LaYTe2N6 (Amm2)

This crystal was built from YWN3 (Cmcm) by replacing 50% of the Y by La in an ordered pattern, then replacing W by Te.

Structure relaxed by r2SCAN in our DFT code. Also run on that structure: rVV10 (VASP). Relaxed separately: PBEsol (our DFT code) and the machine-learned potential PET-OMAD-S.

Computing times, on virtual CPUs of a shared AMD EPYC server
Method | k-points | One run
r2SCAN (our DFT code) | 9×5×9 | 2.2 min on 1 CPU
r2SCAN (GPAW) | 9×5×9 | not given
PBEsol (our DFT code) | 9×5×9 | 98 s on 1 CPU
rVV10 (VASP) | 9×5×9 | not given
r2SCAN+rVV10 (VASP) | 9×5×9 | not given
PET-OMAD-S | n/a | under 1 s on 1 CPU
One run is the wall time to compute the 10-atom cell from scratch, at fixed geometry with those k-points, plus any analysis of its bands, orbitals and charges, which differs between methods.

The density of states is a broadened average over interpolated bands, and can be 20% or more from the value at the Fermi level itself.

data_LaYTe2N6
_symmetry_space_group_name_H-M 'Amm2'
_symmetry_Int_Tables_number 38
_cell_length_a 6.314
_cell_length_b 3.458
_cell_length_c 14.022
_cell_angle_alpha 90
_cell_angle_beta 90
_cell_angle_gamma 90
loop_
_atom_site_label
_atom_site_fract_x
_atom_site_fract_y
_atom_site_fract_z
N1 0 0 0.9995
N2 0.5 0 0.0066
N3 0.2417 0 0.6584
N4 0.2743 0 0.3379
La1 0 0 0.8144
Y1 0.5 0 0.1837
Te1 0 0 0.5758
Te2 0.5 0 0.4273

At 0 K, PET-OMAD-S finds almost no stiffness against one strain.

Formation energy (eV/atom): r2SCAN gives −0.049, PBEsol gives −0.014, PET-OMAD-S gives 0.154
Volume per atom (Å³): r2SCAN gives 15.31, PBEsol gives 15.06, PET-OMAD-S gives 15.43
Density of states at E_F (states/eV per atom): r2SCAN gives 0.16, PBEsol gives 0.31, rVV10 gives 0.27

It has no band gap in r2SCAN, and the states at the Fermi level are mainly N p.